Relaxed structures: Sc3In2Al3N8

The amount of Zr in Sc3In2Al3N8 was varied, by putting it in place of one Sc atom (site 3 of 3) in cells of 48 and 32 atoms. In each cell the atoms and the lattice relaxed.

Zr substituting for Sc (site 3 of 3) in Sc3In2Al3N8 (R3m), 11.1% Zr, relaxed in r2SCAN:
48
Lattice="0 5.3713 0.0007 -4.6517 -2.6857 0.0007 -1.5551 0.8979 20.3037" pbc="T T T"
In -3.104 0 0.208
In -4.653 2.688 0.209
In -1.551 2.686 0.208
N -4.653 0.896 1.594
N -1.552 0.896 1.594
N -3.103 3.582 1.594
Sc -4.653 -0.895 2.884
Sc -3.102 1.791 2.883
Sc -1.552 4.477 2.883
N -3.102 0 4.187
N -4.652 2.686 4.187
N -1.551 2.686 4.187
Al -4.652 0.896 5.322
Al -1.551 0.895 5.321
Al -3.102 3.581 5.322
N -4.651 -0.896 6.464
N -3.101 1.79 6.464
N -1.55 4.476 6.464
Al -3.101 0 7.63
Al -4.652 2.686 7.631
Al -1.551 2.686 7.629
N -4.652 0.894 8.767
N -1.55 0.896 8.766
N -3.099 3.58 8.767
Al -4.655 -0.893 9.939
Al -3.099 1.792 9.939
Al -1.551 4.474 9.939
N -3.101 0 11.041
N -4.651 2.686 11.042
N -1.55 2.685 11.052
Sc -4.647 0.903 12.369
Sc -1.555 0.887 12.369
Sc -3.116 3.589 12.369
N -4.665 -0.887 13.704
N -3.091 1.801 13.706
N -1.554 4.462 13.706
Sc -3.103 0.001 15.011
Sc -4.654 2.687 15.012
Zr -1.552 2.687 14.993
N -4.661 0.898 16.325
N -1.557 0.902 16.324
N -3.106 3.584 16.324
In -4.653 -0.895 17.734
In -3.113 1.791 17.733
In -1.557 4.486 17.733
N -3.108 0.004 19.114
N -4.658 2.69 19.114
N -1.557 2.689 19.106

Zr substituting for Sc (site 3 of 3) in Sc3In2Al3N8 (R3m), 11.1% Zr, relaxed in PBEsol:
48
Lattice="-0.0001 5.359 0.0008 -4.641 -2.6794 0.0008 -1.552 0.896 20.2344" pbc="T T T"
In -3.097 0 0.211
In -4.643 2.681 0.211
In -1.548 2.68 0.211
N -4.642 0.894 1.598
N -1.548 0.894 1.597
N -3.095 3.573 1.598
Sc -4.642 -0.893 2.872
Sc -3.095 1.787 2.871
Sc -1.548 4.466 2.871
N -3.094 0 4.163
N -4.642 2.68 4.164
N -1.548 2.68 4.163
Al -4.641 0.894 5.297
Al -1.547 0.893 5.296
Al -3.094 3.573 5.297
N -4.641 -0.893 6.441
N -3.094 1.786 6.441
N -1.547 4.466 6.441
Al -3.094 0 7.607
Al -4.641 2.68 7.607
Al -1.547 2.68 7.605
N -4.641 0.892 8.744
N -1.546 0.894 8.743
N -3.092 3.572 8.744
Al -4.644 -0.891 9.917
Al -3.093 1.788 9.917
Al -1.548 4.464 9.917
N -3.094 0 11.018
N -4.641 2.68 11.019
N -1.547 2.68 11.029
Sc -4.638 0.901 12.334
Sc -1.552 0.886 12.333
Sc -3.109 3.581 12.334
N -4.655 -0.885 13.657
N -3.085 1.797 13.658
N -1.551 4.453 13.658
Zr -1.549 2.681 14.937
Sc -3.097 0.001 14.954
Sc -4.643 2.681 14.955
N -4.65 0.897 16.253
N -1.554 0.899 16.252
N -3.1 3.576 16.252
In -4.642 -0.892 17.664
In -3.107 1.787 17.663
In -1.554 4.476 17.663
N -3.101 0.004 19.046
N -4.648 2.684 19.047
N -1.554 2.683 19.037

Zr substituting for Sc (site 3 of 3) in Sc3In2Al3N8 (R3m), 11.1% Zr, relaxed in HSE06:
48
Lattice="0.0008 5.3585 0.0014 -4.6402 -2.68 0.0014 -1.5557 0.8982 20.2294" pbc="T T T"
In -3.098 0.001 0.207
In -4.643 2.682 0.208
In -1.549 2.681 0.206
N -4.642 0.894 1.587
N -1.549 0.895 1.586
N -3.095 3.573 1.587
Sc -4.642 -0.893 2.872
Sc -3.095 1.787 2.871
Sc -1.548 4.466 2.871
N -3.095 0 4.167
N -4.641 2.679 4.168
N -1.548 2.68 4.167
Al -4.64 0.893 5.304
Al -1.547 0.893 5.303
Al -3.093 3.572 5.304
N -4.641 -0.893 6.441
N -3.093 1.786 6.441
N -1.546 4.465 6.441
Al -3.092 -0.001 7.603
Al -4.639 2.678 7.605
Al -1.546 2.679 7.601
N -4.638 0.892 8.737
N -1.545 0.892 8.735
N -3.092 3.571 8.736
Al -4.644 -0.891 9.903
Al -3.092 1.788 9.903
Al -1.547 4.463 9.903
N -3.092 -0.001 11.011
N -4.638 2.678 11.012
N -1.546 2.679 11.009
Sc -4.644 0.899 12.328
Sc -1.555 0.893 12.327
Sc -3.108 3.581 12.326
N -4.652 -0.887 13.655
N -3.088 1.793 13.66
N -1.55 4.458 13.66
Zr -1.551 2.682 14.94
Sc -3.1 -0.001 14.959
Sc -4.642 2.684 14.96
N -4.656 0.9 16.264
N -1.561 0.904 16.262
N -3.105 3.579 16.268
In -4.649 -0.889 17.67
In -3.112 1.791 17.669
In -1.56 4.479 17.669
N -3.107 0.007 19.042
N -4.653 2.686 19.044
N -1.559 2.686 19.036

Zr substituting for Sc (site 3 of 3) in Sc3In2Al3N8 (R3m), 16.7% Zr, spin-polarized, relaxed in r2SCAN:
32
Lattice="-1.5508 -2.686 0 1.5508 -2.686 0 0 1.7907 40.6649" pbc="T T T"
In 0 0 0.264
N 0 -1.791 1.643
Sc 0 -3.581 2.938
N 0 0 4.235
Al 0 -1.791 5.377
N 0 -3.581 6.511
Al 0 0 7.685
N 0 -1.791 8.813
Al 0 -3.581 9.994
N 0 0 11.094
Sc 0 -1.791 12.426
N 0 -3.581 13.726
Sc 0 0 15.055
N 0 -1.791 16.321
In 0 -3.581 17.726
N 0 0 19.106
In 0 -1.791 20.504
N 0 -3.581 21.892
Sc 0 0 23.178
N 0 -1.791 24.485
Al 0 -3.581 25.616
N 0 0 26.762
Al 0 -1.791 27.925
N 0 -3.581 29.064
Al 0 0 30.234
N 0 -1.791 31.341
Sc 0 -3.581 32.67
N 0 0 33.992
Zr 0 -1.791 35.327
N 0 -3.581 36.729
In 0 0 38.15
N 0 -1.791 39.523

Zr substituting for Sc (site 3 of 3) in Sc3In2Al3N8 (R3m), 16.7% Zr, spin-polarized, relaxed in PBEsol:
32
Lattice="-1.5473 -2.68 0 1.5473 -2.68 0 0 1.7867 40.5245" pbc="T T T"
In 0 0 0.267
N 0 -1.787 1.645
Sc 0 -3.573 2.927
N 0 0 4.209
Al 0 -1.787 5.353
N 0 -3.573 6.485
Al 0 0 7.663
N 0 -1.787 8.787
Al 0 -3.573 9.973
N 0 0 11.069
Sc 0 -1.787 12.391
N 0 -3.573 13.68
Sc 0 0 14.998
N 0 -1.787 16.25
In 0 -3.573 17.654
N 0 0 19.038
In 0 -1.787 20.435
N 0 -3.573 21.826
Sc 0 0 23.096
N 0 -1.787 24.392
Al 0 -3.573 25.52
N 0 0 26.67
Al 0 -1.787 27.83
N 0 -3.573 28.972
Al 0 0 30.141
N 0 -1.787 31.249
Sc 0 -3.573 32.565
N 0 0 33.876
Zr 0 -1.787 35.199
N 0 -3.573 36.581
In 0 0 38.01
N 0 -1.787 39.382
